Relaxed structures: SmRh2B2C

Films of SmRh2B2C with (100) faces were cut to different thicknesses. Each has the bulk's composition, and bare surfaces. The in-plane lattice was held at the bulk's, and all atoms relaxed.

SmRh2B2C (I4/mmm), spin-polarized, relaxed in PBEsol (VASP):
{"group": "I4/mmm", "cell": {"a": 3.778, "c": 10.325}, "sites": [["B", "4e", 0, 0, 0.3552], ["C", "2b", 0, 0, 0.5], ["Rh", "4d", 0, 0.5, 0.25], ["Sm", "2a", 0, 0, 0]]}

SmRh2B2C (I4/mmm), spin-polarized, relaxed in r2SCAN (our DFT code):
{"group": "I4/mmm", "cell": {"a": 3.81, "c": 10.373}, "sites": [["B", "4e", 0, 0, 0.3559], ["C", "2b", 0, 0, 0.5], ["Rh", "4d", 0, 0.5, 0.25], ["Sm", "2a", 0, 0, 0]]}

The (100) surface of SmRh2B2C (I4/mmm), 3.8 Å film, spin-polarized, relaxed in PBEsol (VASP):
12
Lattice="10.3252 0 0 0 3.778 0 0 0 14.8892" pbc="T T F"
Rh 2.416 0 6.512
Rh 7.909 0 6.512
C 0 1.889 6.611
Sm 5.163 1.889 6.62
B 1.461 1.889 6.763
B 8.864 1.889 6.763
B 3.702 0 8.126
B 6.623 0 8.126
Sm 0 0 8.269
C 5.163 0 8.278
Rh 2.747 1.889 8.377
Rh 7.579 1.889 8.377
